Relaxed structures: Al2Cu

The outermost plane of Cu on both faces of a (100) film of Al2Cu was replaced by Ni, Ru or Ir. The film has 12 atoms in its cell. They relaxed, at the in-plane lattice that an earlier step gave it.

A (100) film of Al2Cu, about 13 Å thick, relaxed in PBE (VASP):
12
Lattice="2.7847 0 0 0 4.6508 0 0 0 24.4552" pbc="T T F"
Al 1.392 1.4 6.515
Cu 0 3.657 6.748
Al 1.392 4.476 8.815
Al 0 2.168 8.945
Cu 1.392 2.953 11.068
Al 0 0.634 11.218
Al 0 3.412 13.237
Cu 1.392 1.093 13.387
Al 0 1.878 15.51
Al 1.392 4.221 15.64
Cu 0 0.39 17.707
Al 1.392 2.646 17.94

A (100) film of Al2Cu, about 13 Å thick, with Ni for the outermost Cu, relaxed in PBE (VASP):
12
Lattice="2.7847 0 0 0 4.6508 0 0 0 24.426" pbc="T T F"
Al 1.392 1.37 6.556
Ni 0 3.59 6.937
Al 1.392 4.439 8.799
Al 0 2.128 8.947
Cu 1.392 2.951 11.041
Al 0 0.636 11.215
Al 0 3.411 13.211
Cu 1.392 1.096 13.385
Al 0 1.918 15.479
Al 1.392 4.258 15.627
Ni 0 0.456 17.489
Al 1.392 2.676 17.87

A (100) film of Al2Cu, about 13 Å thick, with Ru for the outermost Cu, spin-polarized, relaxed in PBE (VASP):
12
Lattice="2.7847 0 0 0 4.6508 0 0 0 24.426" pbc="T T F"
Al 1.392 1.822 6.472
Ru 0 4.079 6.888
Al 1.392 0.307 8.818
Al 0 2.634 8.97
Cu 1.392 3.498 11.067
Al 0 1.053 11.209
Al 0 2.993 13.217
Cu 1.392 0.549 13.359
Al 0 1.412 15.456
Al 1.392 3.739 15.608
Ru 0 4.618 17.538
Al 1.392 2.225 17.954

A (100) film of Al2Cu, about 13 Å thick, with Ir for the outermost Cu, relaxed in PBE (VASP):
12
Lattice="2.7847 0 0 0 4.6508 0 0 0 24.426" pbc="T T F"
Al 1.392 1.831 6.521
Ir 0 4.105 6.924
Al 1.392 0.326 8.846
Al 0 2.634 8.995
Cu 1.392 3.496 11.061
Al 0 1.046 11.224
Al 0 3 13.202
Cu 1.392 0.551 13.365
Al 0 1.412 15.431
Al 1.392 3.721 15.58
Ir 0 4.592 17.502
Al 1.392 2.215 17.905
